ZrMn9O15 (Cm)

The starting structure is that of Pb5HfTi4O15 (Cm), with Ti replaced by Mn, Pb replaced by Mn, and Hf replaced by Zr.

VASP relaxed the atoms and the lattice in PBE+U, with PBE PAW potentials (O, Mn_pv, Zr_sv), a 520 eV cutoff, Gaussian smearing of 0.05 eV, U = 3.9 eV on Mn d and 5×5×2 k-points along the computed cell's own vectors. r2SCAN was run once at that geometry, with no U, from the same starting spins. The spins are collinear and spin–orbit coupling is left out, so no moment has an orbital part. An atom's moment is the part within a sphere round it, so the atoms' moments needn't add up to the cell's. In a test, such moments on V to Ni lay typically 0.2 to 0.4 μB from measured ordered moments. In a test, a search of spin orders like the one below ended with antiparallel spins for three in four known antiferromagnets, and with parallel ones for seven in eight ferromagnets.

Computing times, on virtual CPUs of a shared Intel Xeon server
Method | k-points | Work | Runs | Total CPU time
PBE+U (VASP) | 5×5×2 | 1 cell of 25 atoms, relaxed | 5 | 2.9 h
r2SCAN (VASP) | 5×5×2 | 1 cell of 25 atoms, fixed geometry | 1 | 1.7 h
A total includes any relaxation, mostly from another method's geometry, and further runs for band edges, spin states, other properties or references, whose cells and meshes can differ.

A machine-learned potential finds that the relaxed structure, once disturbed, distorts and gains about 70 meV per atom or more. The atoms moved far, or the cell changed much in shape, as it relaxed. So its bonds may not be those of the starting structure. The PBE+U formation energy is against the pure elements, each relaxed by the same method but with no U on Mn. It includes the fitted corrections of Wang et al. (2021) that the Materials Project uses: −0.687 eV for each O and −1.668 eV for each Mn. In a test on known compounds, such values lay typically 0.05 eV per atom from measured enthalpies, and over 0.18 in one case of ten. It doesn't show whether the crystal is stable against other compounds.

The crystal is monoclinic, Cm (No. 8), with a = 9.418 Å, b = 5.432 Å, c = 11.088 Å, β = 102.5°. These and the sites are of the conventional cell, and the computed one has 25 atoms.

Element | Site | Position | Spin moment in PBE+U (μB) | Spin moment in r2SCAN (μB)
O | 4b | 0.4393, 0.2615, 0.8377 | −0.01 | 0.05
O | 4b | 0.4130, 0.2435, 0.5869 | −0.12 | −0.04
O | 4b | 0.1389, 0.2389, 0.4569 | −0.11 | −0.03
O | 4b | 0.2103, 0.2557, 0.2356 | −0.09 | 0.01
O | 4b | 0.2071, 0.2559, 0.9879 | 0.02 | 0.08
O | 2a | 0.7096, 0, 0.6775 | −0.06 | 0.04
O | 2a | 0.3990, 0, 0.3864 | −0.10 | 0.03
O | 2a | 0.9234, 0, 0.1681 | −0.02 | 0.07
O | 2a | 0.4889, 0, 0.0636 | −0.02 | 0.05
O | 2a | 0.1470, 0, 0.7376 | −0.01 | 0.06
Mn | 2a | 0.7036, 0, 0.1115 | 3.29 | 3.09
Mn | 2a | 0.1137, 0, 0.3113 | 4.02 | 3.83
Mn | 2a | 0.5415, 0, 0.5291 | 3.40 | 3.17
Mn | 2a | 0.9277, 0, 0.7107 | 3.32 | 3.09
Mn | 2a | 0.0154, 0, 0.0084 | 4.63 | 4.55
Mn | 2a | 0.3854, 0, 0.2061 | 4.52 | 4.38
Mn | 2a | 0.7964, 0, 0.4016 | 4.64 | 4.56
Mn | 2a | 0.2519, 0, 0.5747 | 4.01 | 3.84
Mn | 2a | 0.6145, 0, 0.8274 | 4.58 | 4.46
Zr | 2a | 0.3088, 0, 0.8981 | 0.03 | 0.03

Property | Method and value
Net spin moment of the 25-atom cell | PBE+U gives 37.00 μB, r2SCAN gives 37.00 μB
Formation energy | PBE+U gives −2.036 eV/atom
Volume | PBE+U gives 11.07 Å³ per atom

In PBE+U the state given has parallel spins, and a gap at the computed k-points. Its spins started with sizes of 5 μB on Mn. The crystal was first relaxed from a start with parallel spins, and two other patterns of signs were then tried at that geometry. The first state is the one given. The nearest other had antiparallel spins that don't cancel, with a net moment of 11.00 μB for this cell, and lay 30 meV per atom of Mn above it. An order that wasn't tried may lie lower. The relaxation kept the symmetry of the atoms and their starting spins. Any distortions of under 0.02 Å were then averaged out.